Crystal record: FeHf2Ga2 (P4/mbm)

This crystal was modelled from FeTi2Ge2 (P4/mbm) by replacing Ge by Ga, then replacing Ti by Hf.

How was it computed?
The geometry is from r2SCAN (VASP, 450 eV cutoff) under symmetry constraints. Values from PBEsol (GPAW) and the machine-learned potential PET-OMat-S follow a separate relaxation.

Computing times, on virtual CPUs of a shared Intel Xeon server
Method | k-points | One run
r2SCAN (VASP) | 5×5×9 | not given
r2SCAN (GPAW) | 5×5×9 | 3.4 min on 8 CPUs
PBEsol (GPAW) | 5×5×9 | 2 min on 4 CPUs
rSCAN (VASP) | 5×5×9 | not given
MS-PBEl (VASP) | 5×5×9 | not given
PET-OMat-S | n/a | under 1 s on 1 CPU
PBEsol+DMFT (w2dynamics) | 10×6×6 | not given
One run is the wall time to compute the 10-atom cell from scratch, at fixed geometry with those k-points, plus any analysis of its bands, orbitals and charges, which differs between methods. DMFT's k-points and times are for primitive cells, which can have fewer atoms, and one run covers its bands and all the iterations of its loop.

A machine-learned potential finds that this structure, once disturbed, distorts and gains at least 42 meV per atom. r2SCAN tends to overstate a metal's moments. The density of states is a broadened average over interpolated bands, and can be 20% or more from the value at the Fermi level itself. Bulk FeHf2Ga2 was computed with parallel spins. At its relaxed geometry under PBEsol, one antiparallel start ends about 95 meV per magnetic atom higher, and no other order was tried. That test may not hold for r2SCAN, which finds much larger moments.

Where are the atoms?
The crystal is tetragonal (P4/mbm). Its primitive cell in fractional coordinates:
a, b, c = 6.546, 6.546, 3.961 Å; α, β, γ = 90°, 90°, 90°
Hf 0.173 0.673 0
Hf 0.827 0.327 0
Hf 0.327 0.173 0
Hf 0.673 0.827 0
Fe 0 0 0.5
Fe 0.5 0.5 0.5
Ga 0.3655 0.8655 0.5
Ga 0.6345 0.1345 0.5
Ga 0.1345 0.3655 0.5
Ga 0.8655 0.6345 0.5

What does the calculation predict?
Formation energy (eV/atom): r2SCAN gives −0.402, PBEsol gives −0.384, PET-OMat-S gives −0.350
Spin moment per atom (μB): r2SCAN gives 0.33, PBEsol gives 0.23
Volume per atom (Å³): r2SCAN gives 16.97, PBEsol gives 16.64, PET-OMat-S gives 17.03
Density of states at E_F (states/eV per atom): r2SCAN gives 0.57, PBEsol gives 0.60

It has no band gap in r2SCAN, and the states at the Fermi level are mainly Fe d and Hf d. Dynamical mean-field theory (PBEsol+DMFT in w2dynamics; U = 6.6 eV and J = 0.82 eV on Fe d) describes the paramagnet at 600 K. Such results depend on U and J. The paramagnet is a metal whose quasiparticles are damped, so its mass enhancement is rough. It has a mass enhancement of 2.4 and unscreened d moments of up to 1.3 μB.

What is known of its stability?
At 0 K, PET-OMat-S finds it unstable against strain.